Sr2Cd2P3 (C2/m)

Sr2Cd2P3 was built from Sr2Zn2P3 (C2/m) by replacing Zn by Cd.

Method
VASP relaxed the cell in r2SCAN, with PBE PAW potentials (P, Sr_sv, Cd), a 450 eV cutoff, Gaussian smearing of 0.1 eV. That geometry also served for the hybrid HSE06 (VASP). A copy was also relaxed with PBEsol (VASP) and the machine-learned potential MACE-MPA-0.

Computing times, on virtual CPUs of a shared Intel Xeon server
Method | k-points | One run
r2SCAN (VASP) | 8×8×8 | 9.9 min on 16 CPUs
PBEsol (VASP) | 8×8×8 | 3.4 min on 12 CPUs
HSE06 (VASP) | 4×4×4 | 78 min on 16 CPUs
MACE-MPA-0 | n/a | under 1 s on 1 CPU
One run is the wall time to compute the 14-atom cell from scratch, at fixed geometry with those k-points, plus any analysis of its bands, orbitals and charges, which differs between methods.

The formation energy's elemental references include orthorhombic P.

Structure
data_Sr2Cd2P3
_symmetry_space_group_name_H-M 'C2/m'
_symmetry_Int_Tables_number 12
_cell_length_a 16.265
_cell_length_b 4.354
_cell_length_c 12.105
_cell_angle_alpha 90
_cell_angle_beta 126.63
_cell_angle_gamma 90
loop_
_atom_site_label
_atom_site_fract_x
_atom_site_fract_y
_atom_site_fract_z
P1 0.8773 0 0.0328
P2 0.6561 0 0.308
P3 0.4289 0 0.3896
Cd1 0.0937 0 0.1573
Cd2 0.4557 0 0.1855
Sr1 0.1107 0 0.4572
Sr2 0.771 0 0.1708

Properties
Band gap (eV): r2SCAN gives 0.68, HSE06 gives 1.07, PBEsol gives 0.36
Formation energy (eV/atom): r2SCAN gives −0.878, PBEsol gives −0.743, MACE-MPA-0 gives −0.735
Volume per atom (Å³): r2SCAN gives 24.57, PBEsol gives 23.69, MACE-MPA-0 gives 24.95
Bulk modulus (GPa): MACE-MPA-0 gives 52
Harmonic-mean hole mass (m_e): r2SCAN gives 0.38, PBEsol gives 0.30

In r2SCAN the gap is direct; the valence edge is mainly P p; the conduction edge is mainly Cd s, Sr d and P s.

Stability
At 0 K, MACE-MPA-0 finds no imaginary vibration in a supercell of 28 atoms.